Relaxed structures: Ca2PtPd3Si4

In Ca2PtPd3Si4, one Si atom in 12 (site 3 of 3) was replaced by Al, Ge or Bi. All runs used one cell of 30 atoms, in which the atoms and the lattice relaxed.

Ca2PtPd3Si4 (C222), relaxed in r2SCAN:
{"group": "C222", "cell": {"a": 5.834, "b": 5.875, "c": 10.144}, "sites": [["Ca", "4k", 0.25, 0.25, 0.2539], ["Pd", "2a", 0, 0, 0], ["Pd", "4k", 0.25, 0.25, 0.6295], ["Pt", "2b", 0, 0.5, 0], ["Si", "2c", 0, 0.5, 0.5], ["Si", "2d", 0, 0, 0.5], ["Si", "4k", 0.25, 0.25, 0.8703]]}

Ca2PtPd3Si4 (C222), relaxed in PBEsol:
{"group": "C222", "cell": {"a": 5.798, "b": 5.823, "c": 10.113}, "sites": [["Ca", "4k", 0.25, 0.25, 0.2537], ["Pd", "2a", 0, 0, 0], ["Pd", "4k", 0.25, 0.25, 0.6299], ["Pt", "2b", 0, 0.5, 0], ["Si", "2c", 0, 0.5, 0.5], ["Si", "2d", 0, 0, 0.5], ["Si", "4k", 0.25, 0.25, 0.8688]]}

Ca2PtPd3Si4 (C222), relaxed in HSE06:
{"group": "C222", "cell": {"a": 5.817, "b": 5.888, "c": 10.143}, "sites": [["Ca", "4k", 0.25, 0.25, 0.2545], ["Pd", "2a", 0, 0, 0], ["Pd", "4k", 0.25, 0.25, 0.6298], ["Pt", "2b", 0, 0.5, 0], ["Si", "2c", 0, 0.5, 0.5], ["Si", "2d", 0, 0, 0.5], ["Si", "4k", 0.25, 0.25, 0.8715]]}

Al substituting for Si (site 3 of 3) in Ca2PtPd3Si4 (C222), 1 in 12, relaxed in r2SCAN:
30
Lattice="4.1406 4.1345 0 -8.3202 4.1735 0 0 0 10.1611" pbc="T T T"
Pt -2.127 2.085 0.024
Pd -4.167 4.16 0.02
Pd -0.026 4.173 0.026
Pt -6.206 6.236 0.024
Pt -2.096 6.228 0.017
Pd -4.166 8.282 0.026
Si 2.064 4.141 1.301
Si -6.241 4.167 1.333
Si -2.093 4.154 1.333
Ca -4.17 2.096 2.579
Ca -0.007 2.074 2.588
Ca -4.163 6.225 2.579
Pd 2.064 4.141 3.737
Pd -6.244 4.168 3.782
Pd -2.089 4.153 3.782
Si -2.135 2.064 5.068
Si -4.167 4.16 5.085
Si 0.002 4.199 5.066
Si -2.096 6.228 5.086
Si -6.198 6.257 5.068
Si -4.195 8.257 5.066
Pd -0.007 2.074 6.28
Pd -4.174 2.097 6.422
Pd -4.159 6.223 6.422
Ca 2.064 4.141 7.548
Ca -6.226 4.157 7.567
Ca -2.107 4.164 7.567
Al -0.007 2.074 8.829
Si -4.164 6.233 8.855
Si -0.028 6.222 8.855

Al substituting for Si (site 3 of 3) in Ca2PtPd3Si4 (C222), 1 in 12, relaxed in PBEsol:
30
Lattice="4.1148 4.1092 0 -8.2464 4.1261 0 0 0 10.1384" pbc="T T T"
Pt -2.104 2.063 0.029
Pd -4.126 4.12 0.013
Pd -0.015 4.138 0.031
Pt -6.148 6.178 0.029
Pt -2.069 6.175 0.012
Pd -4.123 8.212 0.031
Si -6.183 4.123 1.34
Si -2.069 4.118 1.34
Si 2.055 4.112 1.323
Ca -4.131 2.071 2.571
Ca -0.003 2.057 2.579
Ca -4.121 6.17 2.571
Pd 2.055 4.112 3.737
Pd -6.184 4.121 3.763
Pd -2.068 4.12 3.763
Si -2.106 2.053 5.056
Si -4.126 4.12 5.073
Si 0 4.157 5.054
Si -6.146 6.187 5.056
Si -2.069 6.175 5.073
Si -4.138 8.193 5.054
Pd -0.003 2.057 6.278
Pd -4.134 2.071 6.407
Pd -4.118 6.17 6.407
Ca 2.055 4.112 7.528
Ca -6.168 4.111 7.554
Ca -2.084 4.13 7.554
Al -0.003 2.057 8.791
Si -4.123 6.18 8.821
Si -0.014 6.17 8.821

Al substituting for Si (site 3 of 3) in Ca2PtPd3Si4 (C222), 1 in 12, relaxed in HSE06:
30
Lattice="4.1289 4.1212 0 -8.333 4.1966 0 0 0 10.1637" pbc="T T T"
Pt -2.138 2.091 0.018
Pd -4.179 4.171 0.031
Pd -0.043 4.167 0.022
Pt -2.115 6.232 0.027
Pt -6.22 6.251 0.018
Pd -4.186 8.297 0.022
Si 2.052 4.134 1.276
Si -6.253 4.185 1.326
Si -2.105 4.158 1.326
Ca -4.176 2.107 2.585
Ca -0.013 2.073 2.6
Ca -4.182 6.236 2.585
Pd 2.052 4.134 3.72
Pd -6.259 4.187 3.791
Pd -2.099 4.156 3.791
Si -2.155 2.06 5.069
Si -4.179 4.171 5.088
Si -0.001 4.211 5.067
Si -2.115 6.232 5.09
Si -6.203 6.283 5.069
Si -4.229 8.253 5.067
Pd -0.013 2.073 6.26
Pd -4.183 2.112 6.438
Pd -4.175 6.231 6.438
Ca 2.052 4.134 7.54
Ca -6.237 4.173 7.559
Ca -2.121 4.17 7.559
Al -0.013 2.073 8.828
Si -4.18 6.244 8.877
Si -0.049 6.22 8.877

Ge substituting for Si (site 3 of 3) in Ca2PtPd3Si4 (C222), 1 in 12, relaxed in r2SCAN:
30
Lattice="4.1343 4.1312 0 -8.3123 4.175 0 0 0 10.1719" pbc="T T T"
Pd -0.009 0.012 0.019
Pt -2.101 2.08 0.033
Pd -0.005 4.134 0.019
Pd -4.163 4.16 0.018
Pt -6.226 6.241 0.033
Pt -2.096 6.226 0.026
Si -2.07 4.14 1.325
Si 2.06 4.139 1.33
Si -6.257 4.181 1.325
Ca -4.161 2.091 2.553
Ca -0.007 2.073 2.635
Ca -4.166 6.229 2.553
Pd -6.219 4.149 3.771
Pd 2.06 4.139 3.767
Pd -2.108 4.172 3.771
Si -2.189 2.084 5.069
Si -4.163 4.16 5.107
Si -0.017 4.254 5.067
Si -6.138 6.237 5.069
Si -2.096 6.226 5.109
Si -4.175 8.198 5.067
Pd -0.007 2.073 6.165
Pd -4.185 2.117 6.477
Pd -4.142 6.204 6.477
Ca -2.081 4.144 7.602
Ca 2.06 4.139 7.555
Ca -6.246 4.176 7.602
Ge -0.007 2.073 8.724
Si -4.174 6.248 8.897
Si -0.019 6.204 8.897

Ge substituting for Si (site 3 of 3) in Ca2PtPd3Si4 (C222), 1 in 12, relaxed in PBEsol:
30
Lattice="4.1069 4.1047 0 -8.2418 4.1327 0 0 0 10.1398" pbc="T T T"
Pd -0.005 0.005 0.022
Pt -2.081 2.061 0.034
Pd -4.126 4.123 0.013
Pd -0.004 4.109 0.022
Pt -6.17 6.186 0.034
Pt -2.072 6.176 0.018
Si -6.196 4.136 1.335
Si -2.056 4.11 1.335
Si 2.049 4.109 1.342
Ca -4.123 2.068 2.553
Ca -0.005 2.057 2.615
Ca -4.128 6.179 2.553
Pd -6.165 4.11 3.753
Pd -2.086 4.136 3.753
Pd 2.049 4.109 3.754
Si -2.141 2.068 5.052
Si -4.126 4.123 5.089
Si -0.015 4.192 5.05
Si -6.111 6.179 5.052
Si -2.072 6.176 5.09
Si -4.129 8.159 5.05
Pd -0.005 2.057 6.197
Pd -4.14 2.085 6.44
Pd -4.112 6.161 6.44
Ca 2.049 4.109 7.537
Ca -6.186 4.132 7.577
Ca -2.065 4.115 7.577
Ge -0.005 2.057 8.702
Si -4.134 6.192 8.845
Si -0.011 6.159 8.845

Ge substituting for Si (site 3 of 3) in Ca2PtPd3Si4 (C222), 1 in 12, relaxed in HSE06:
30
Lattice="4.1162 4.1133 0 -8.3321 4.213 0 0 0 10.1633" pbc="T T T"
Pd -0.027 0.035 0.014
Pt -2.107 2.089 0.032
Pd -0.006 4.112 0.014
Pd -4.183 4.18 0.022
Pt -2.125 6.236 0.036
Pt -6.258 6.271 0.032
Si -2.074 4.143 1.303
Si 2.042 4.13 1.33
Si -6.291 4.217 1.303
Ca -4.168 2.109 2.542
Ca -4.198 6.251 2.542
Ca -0.017 2.073 2.656
Pd 2.042 4.13 3.781
Pd -6.232 4.17 3.757
Pd -2.133 4.189 3.757
Si -2.238 2.105 5.069
Si -4.183 4.18 5.102
Si -0.048 4.294 5.068
Si -2.125 6.236 5.106
Si -6.128 6.254 5.069
Si -4.201 8.179 5.068
Pd -0.017 2.073 6.087
Pd -4.211 2.155 6.508
Pd -4.154 6.205 6.508
Ca 2.042 4.13 7.518
Ca -2.094 4.149 7.597
Ca -6.271 4.21 7.597
Ge -0.017 2.073 8.693
Si -0.041 6.19 8.925
Si -4.208 6.283 8.925

Bi substituting for Si (site 3 of 3) in Ca2PtPd3Si4 (C222), 1 in 12, relaxed in r2SCAN:
30
Lattice="4.1803 4.1737 0 -8.398 4.211 0 0 0 10.2207" pbc="T T T"
Pd -4.205 4.199 0.034
Pt -2.192 2.111 0.149
Pd -0.002 4.203 0.096
Pt -6.219 6.286 0.149
Pt -2.115 6.285 0.058
Pd -4.228 8.367 0.096
Si -6.327 4.211 1.357
Si -2.084 4.187 1.357
Si 2.084 4.18 1.37
Ca -4.225 2.135 2.536
Ca -4.185 6.262 2.536
Ca -0.006 2.093 2.638
Pd -6.263 4.16 3.812
Pd -2.147 4.237 3.812
Pd 2.084 4.18 3.804
Si -2.356 2.122 5.065
Si -0.031 4.443 5.06
Si -6.054 6.275 5.065
Si -4.199 8.127 5.06
Si -4.205 4.199 5.164
Si -2.115 6.285 5.174
Pd -0.006 2.093 5.747
Pd -4.248 2.162 6.597
Pd -4.162 6.235 6.597
Ca 2.084 4.18 7.475
Ca -6.263 4.162 7.642
Ca -2.147 4.235 7.642
Bi -0.006 2.093 8.551
Si -4.214 6.32 9.002
Si -0.016 6.25 9.002

Bi substituting for Si (site 3 of 3) in Ca2PtPd3Si4 (C222), 1 in 12, relaxed in PBEsol:
30
Lattice="4.1419 4.1368 0 -8.345 4.1981 0 0 0 10.1712" pbc="T T T"
Pd -4.183 4.178 0.027
Pt -2.112 6.246 0.049
Pt -2.17 2.097 0.146
Pd -0.011 4.174 0.1
Pt -6.195 6.258 0.146
Pd -4.212 8.318 0.1
Si 2.061 4.147 1.386
Si -6.281 4.189 1.359
Si -2.084 4.167 1.359
Ca -4.192 2.123 2.53
Ca -4.173 6.233 2.53
Ca -0.01 2.079 2.628
Pd -6.219 4.138 3.781
Pd 2.061 4.147 3.802
Pd -2.146 4.218 3.781
Si -2.319 2.125 5.037
Si -0.053 4.387 5.033
Si -6.047 6.23 5.037
Si -4.171 8.105 5.033
Si -4.183 4.178 5.138
Si -2.112 6.246 5.146
Pd -0.01 2.079 5.768
Pd -4.215 2.148 6.55
Pd -4.15 6.207 6.55
Ca 2.061 4.147 7.428
Ca -6.221 4.142 7.606
Ca -2.144 4.214 7.606
Bi -0.01 2.079 8.518
Si -0.024 6.207 8.94
Si -4.2 6.286 8.94

Bi substituting for Si (site 3 of 3) in Ca2PtPd3Si4 (C222), 1 in 12, relaxed in HSE06:
30
Lattice="4.1837 4.1793 0 -8.3829 4.1948 0 0 0 10.217" pbc="T T T"
Pd -4.194 4.19 0.036
Pt -2.182 2.113 0.146
Pd 0.015 4.181 0.077
Pd 4.163 4.182 0.077
Pt -6.206 6.267 0.146
Pt -2.102 6.279 0.077
Si -6.326 4.199 1.347
Si -2.062 4.18 1.347
Si 2.089 4.182 1.349
Ca -4.218 2.129 2.532
Ca -4.17 6.25 2.532
Ca -0.003 2.092 2.623
Pd -6.26 4.156 3.817
Pd -2.128 4.224 3.817
Pd 2.089 4.182 3.788
Si -2.373 2.11 5.072
Si -0.014 4.465 5.068
Si -6.015 6.269 5.072
Si -4.19 8.093 5.068
Si -4.194 4.19 5.166
Si -2.102 6.279 5.178
Pd -0.003 2.092 5.68
Pd -4.245 2.163 6.629
Pd -4.143 6.216 6.629
Ca 2.089 4.182 7.481
Ca -6.258 4.152 7.637
Ca -2.13 4.228 7.637
Bi -0.003 2.092 8.515
Si -0.002 6.235 9.031
Si -4.203 6.323 9.031
